Computed properties of AgNiZnGa (P4mm)

This crystal was modelled from PtNiZnGa (P4mm) by replacing Pt by Ag.

Method
Our DFT code relaxed the cell in r2SCAN, with our DFT code's soft PAW datasets, plane waves to 500 eV, Gaussian smearing of 0.1 eV. A copy was also relaxed with the hybrid HSE06 (our DFT code).

Computing times, on virtual CPUs of a shared AMD EPYC server
Method | k-points | One run
r2SCAN (our DFT code) | 12×12×7 | 48 s on 1 CPU
r2SCAN (our DFT code, second run) | 12×12×7 | 24 s on 1 CPU
TM (VASP) | 12×12×7 | not given
HSE06 (our DFT code) | 10×10×6 | 42 s on 4 CPUs
PBEsol+DMFT (w2dynamics) | 20×20×8 | not given
One run is the wall time to compute the 4-atom cell from scratch, at fixed geometry with those k-points, plus any analysis of its bands, orbitals and charges, which differs between methods. DMFT's k-points and times are for primitive cells, which can have fewer atoms, and one run covers its bands and all the iterations of its loop.

The cell's proportions changed by 24% as it relaxed. The properties listed below are for a state with no moment on Ni. The plasma energy is the unscreened one, from the bands' slopes on the Fermi surface, which was sampled on a fine grid of its own, and not on the k-mesh. It is not the plasmon's energy, which is shifted by transitions between bands. Among metals that have been measured, Drude fits to optical data mostly come within 10% of such values for simple and noble metals. They are up to about 40% lower for transition metals and their compounds, and lower still for strongly correlated ones. The mean over directions is a root mean square. The product ρλ of resistivity and mean free path follows from the Fermi surface alone, which was sampled on a fine grid of its own, and not on the k-mesh. It assumes one mean free path λ for all electrons, and gives neither ρ nor λ by itself. The smaller it is, the less resistivity a thin film's or wire's surfaces add. As a guide to real films it is rough: among metals that have been measured, fits to resistivity against thickness match it for some, and are larger for most, at times tenfold. The mean over directions is a harmonic one. HSE06 tends to make a metal's bands too wide and its moments too large, so a GGA is often nearer to measurement.

Structure
The crystal is tetragonal (P4mm). Its primitive cell in POSCAR format:
AgNiZnGa
1.0
2.8499 0 0
0 2.8499 0
0 0 6.8463
Ni Zn Ga Ag
1 1 1 1
Direct
0 0 0.9979
0.5 0.5 0.7787
0.5 0.5 0.2006
0 0 0.4983

Stability
At 0 K, PBEsol in our DFT code finds an imaginary vibration in a supercell of 200 atoms, which may only come from too few k-points, though HSE06 finds no imaginary vibration at the zone centre.

Properties
Formation energy (eV/atom): r2SCAN gives −0.139, HSE06 gives −0.193
Volume per atom (Å³): r2SCAN gives 13.90, HSE06 gives 14.14
Drude plasma energy (mean over directions), in eV: r2SCAN gives 7.28
Resistivity times mean free path, ρλ (mean over directions), in 10⁻¹⁶ Ω m²: r2SCAN gives 8.57

It has no band gap in r2SCAN, and the states at the Fermi level are mainly Ni d and Ga p. It has none in HSE06 either. Dynamical mean-field theory (PBEsol+DMFT in w2dynamics; U = 8.5 eV and J = 0.93 eV on Ni d) describes the paramagnet at 600 K. Such results depend on U and J. The paramagnet is a Fermi liquid. It has a mass enhancement of 1.1 and no large unscreened d moment.